Hexagonal LaY from first principles

LaY was modelled from DyY (P-6m2; itself made from Dy by substitution) by replacing Dy by La.

Structure relaxed by LDA in the program VASP. Relaxed separately: the machine-learned potential MACE-MPA-0.

Computing times, on virtual CPUs of a shared server
Method | k-points | One run
LDA (VASP) | 12×12×6 | 38 s on 1 CPU
SCAN (VASP) | 12×12×6 | 6 min on 1 CPU
MACE-MPA-0 | n/a | under 1 s on 1 CPU
One run is the wall time to compute the 2-atom cell from scratch, at fixed geometry with those k-points, plus any analysis of its bands, orbitals and charges, which differs between methods.

The density of states is a broadened average over interpolated bands, and can be 20% or more from the value at the Fermi level itself. The Fermi velocity is from interpolated bands, which at times puts it 10 to 20% too low.

The crystal is hexagonal (P-6m2). Its primitive cell in extended XYZ format, in Å:
2
Lattice="0 3.0761 1.776 0 -3.0761 1.776 5.7263 0 0" pbc="T T T"
Y 2.863 -1.025 1.776
La 0 0 0

At 0 K, MACE-MPA-0 finds a vibration that is very soft or unstable. In LDA it is unstable against its elements.

Property | Method and value
Formation energy (eV/atom) | LDA gives 0.045, MACE-MPA-0 gives 0.031
Volume per atom (Å³) | LDA gives 31.28, MACE-MPA-0 gives 35.16
Bulk modulus (GPa) | MACE-MPA-0 gives 35
Density of states at E_F (states/eV per atom) | LDA gives 1.69
Mean Fermi velocity (10⁵ m/s) | LDA gives 3.0

It has no band gap in LDA, and the states at the Fermi level are mainly Y d and La d.

A sample of this composition has been made, with a cell that fits R-3m (Lundin, 1966).